Hg3Bi3Te5Se (Cm)

This crystal was modelled from InBiTe2 (R3m) by replacing 16.7% of the Te by Se in an ordered pattern, then replacing In by Hg.

Method
The DFT code relaxed the cell in r2SCAN, with the DFT code's soft PAW datasets, plane waves to 500 eV, Gaussian smearing of 0.1 eV. A copy was also relaxed with the hybrid HSE06 and PBEsol.

Computing times, on virtual CPUs of a shared AMD EPYC server
Method | k-points | One run
r2SCAN | 6×6×4 | 2.7 min on 2 CPUs
PBEsol | 6×6×4 | 3.8 min on 1 CPU
HSE06 | 6×6×4 | 1.9 min on 16 CPUs
One run is the wall time to compute the 12-atom cell from scratch, at fixed geometry with those k-points, plus any analysis of its bands, orbitals and charges, which differs between methods.

An atom moved by 1.1 Å as the cell relaxed, so its bonds may not be those that it was built with. The cell's proportions changed by 43% as it relaxed. A machine-learned potential finds that this structure, once disturbed, distorts and gains at least 6 meV per atom. HSE06 tends to make a metal's bands too wide and its moments too large, so a GGA is often nearer to measurement. The density of states is a broadened average over interpolated bands, and can be 20% or more from the value at the Fermi level itself.

Structure
data_Hg3Bi3Te5Se
_symmetry_space_group_name_H-M 'Cm'
_symmetry_Int_Tables_number 8
_cell_length_a 7.609
_cell_length_b 13.373
_cell_length_c 7.719
_cell_angle_alpha 90
_cell_angle_beta 103.76
_cell_angle_gamma 90
loop_
_atom_site_label
_atom_site_fract_x
_atom_site_fract_y
_atom_site_fract_z
Hg1 0.2093 0.3368 0.4997
Hg2 0.2009 0 0.5082
Se1 0.9942 0 0.7723
Te1 0.4827 0.1667 0.7486
Te2 0.4291 0.3323 0.2436
Te3 0.4341 0 0.2406
Bi1 0.2028 0.162 0.9933
Bi2 0.7143 0 0.9955

Properties
Property | Method and value
Formation energy (eV/atom) | r2SCAN gives −0.172, HSE06 gives −0.166, PBEsol gives −0.158
Volume per atom (Å³) | r2SCAN gives 31.79, HSE06 gives 31.76, PBEsol gives 29.60
Bulk modulus (GPa) | r2SCAN gives 32, PBEsol gives 47
Density of states within 0.4 eV of E_F (states/eV per atom) | r2SCAN gives 0.32, HSE06 gives 0.27, PBEsol gives 0.39

It has no band gap in r2SCAN. It has none in HSE06 either.

Stability
At 0 K, PBEsol finds no imaginary vibration at the zone centre.